Relaxed structures: Ba2ZrTiO6

A uniaxial stress strained Ba2ZrTiO6 along [001]. Positive strain is tensile. The atoms and the rest of the lattice relaxed, so that the only stress is the imposed one.

Ba2ZrTiO6 (P4/mmm), unstable to distortion according to a learned potential, relaxed in PBEsol (VASP):
{"group": "P4/mmm", "cell": {"a": 4.105, "c": 8.141}, "sites": [["Ba", "2h", 0.5, 0.5, 0.2604], ["O", "2e", 0, 0.5, 0.5], ["O", "2f", 0, 0.5, 0], ["O", "2g", 0, 0, 0.2616], ["Ti", "1b", 0, 0, 0.5], ["Zr", "1a", 0, 0, 0]]}

Ba2ZrTiO6 (P4/mmm), -1% uniaxial strain along [001], relaxed in PBEsol (VASP):
{"group": "P4/mmm", "cell": {"a": 4.115, "c": 8.059}, "sites": [["Ba", "2h", 0.5, 0.5, 0.2601], ["O", "2e", 0, 0.5, 0.5], ["O", "2f", 0, 0.5, 0], ["O", "2g", 0, 0, 0.2615], ["Ti", "1b", 0, 0, 0.5], ["Zr", "1a", 0, 0, 0]]}

Ba2ZrTiO6 (P4/mmm), -0.5% uniaxial strain along [001], relaxed in PBEsol (VASP):
{"group": "P4/mmm", "cell": {"a": 4.11, "c": 8.1}, "sites": [["Ba", "2h", 0.5, 0.5, 0.2602], ["O", "2e", 0, 0.5, 0.5], ["O", "2f", 0, 0.5, 0], ["O", "2g", 0, 0, 0.2616], ["Ti", "1b", 0, 0, 0.5], ["Zr", "1a", 0, 0, 0]]}

Ba2ZrTiO6 (P4/mmm), +0.5% uniaxial strain along [001], relaxed in PBEsol (VASP):
{"group": "P4/mmm", "cell": {"a": 4.101, "c": 8.182}, "sites": [["Ba", "2h", 0.5, 0.5, 0.2605], ["O", "2e", 0, 0.5, 0.5], ["O", "2f", 0, 0.5, 0], ["O", "2g", 0, 0, 0.2617], ["Ti", "1b", 0, 0, 0.5], ["Zr", "1a", 0, 0, 0]]}

Ba2ZrTiO6 (P4/mmm), +1% uniaxial strain along [001], relaxed in PBEsol (VASP):
{"group": "P4/mmm", "cell": {"a": 4.096, "c": 8.222}, "sites": [["Ba", "2h", 0.5, 0.5, 0.2607], ["O", "2e", 0, 0.5, 0.5], ["O", "2f", 0, 0.5, 0], ["O", "2g", 0, 0, 0.2618], ["Ti", "1b", 0, 0, 0.5], ["Zr", "1a", 0, 0, 0]]}

Ba2ZrTiO6 (P4/mmm), +1% uniaxial strain along [001], other dimensions held, relaxed in PBEsol (VASP):
{"group": "P4/mmm", "cell": {"a": 4.105, "c": 8.222}, "sites": [["Ba", "2h", 0.5, 0.5, 0.2607], ["O", "2e", 0, 0.5, 0.5], ["O", "2f", 0, 0.5, 0], ["O", "2g", 0, 0, 0.2618], ["Ti", "1b", 0, 0, 0.5], ["Zr", "1a", 0, 0, 0]]}
